Relaxed structures: SrPtGe3

Films of SrPtGe3 with (100) faces were cut to different thicknesses. Each has the bulk's composition, and bare surfaces. Indices refer to the conventional cell of the ordered crystal (I4mm). The in-plane lattice was held at the bulk's, and all atoms relaxed.

The (100) surface of SrPtGe3 (I4mm), 4.5 Å film, relaxed in r2SCAN (VASP):
10
Lattice="10.1123 0 0 0 4.5136 0 0 0 15.2432" pbc="T T F"
Ge 7.732 0 6.102
Sr 5.012 2.257 6.387
Ge 2.501 0 6.454
Ge 9.129 2.257 6.62
Pt 1.514 2.257 6.963
Pt 6.57 0 8.28
Ge 4.073 0 8.623
Ge 7.557 2.257 8.789
Sr 10.068 0 8.857
Ge 2.675 2.257 9.141

The (100) surface of SrPtGe3 (I4mm), 6.7 Å film, relaxed in r2SCAN (VASP):
15
Lattice="10.1123 0 0 0 4.5136 0 0 0 17.4864" pbc="T T F"
Ge 7.588 0 6.368
Ge 2.455 0 6.456
Sr 5.1 2.257 6.543
Ge 9.079 2.257 6.464
Pt 1.432 2.257 6.72
Sr 0.012 0 8.743
Ge 4.125 0 8.743
Pt 6.625 0 8.743
Ge 2.781 2.257 8.743
Ge 7.754 2.257 8.743
Pt 1.432 2.257 10.766
Sr 5.1 2.257 10.943
Ge 2.455 0 11.031
Ge 9.079 2.257 11.022
Ge 7.588 0 11.118

The (100) surface of SrPtGe3 (I4mm), 9.0 Å film, relaxed in r2SCAN (VASP):
20
Lattice="10.1123 0 0 0 4.5136 0 0 0 19.7296" pbc="T T F"
Ge 7.604 0 6.328
Ge 2.483 0 6.45
Sr 5.058 2.257 6.546
Ge 9.088 2.257 6.46
Pt 1.42 2.257 6.728
Ge 4.086 0 8.706
Pt 6.585 0 8.676
Ge 7.706 2.257 8.692
Sr 0.031 0 8.764
Ge 2.657 2.257 8.816
Ge 7.713 0 10.913
Ge 2.65 0 11.038
Sr 5.087 2.257 10.966
Ge 9.142 2.257 11.023
Pt 1.529 2.257 11.053
Pt 6.476 0 13.002
Sr 0.002 0 13.184
Ge 4.031 0 13.27
Ge 7.539 2.257 13.28
Ge 2.548 2.257 13.402
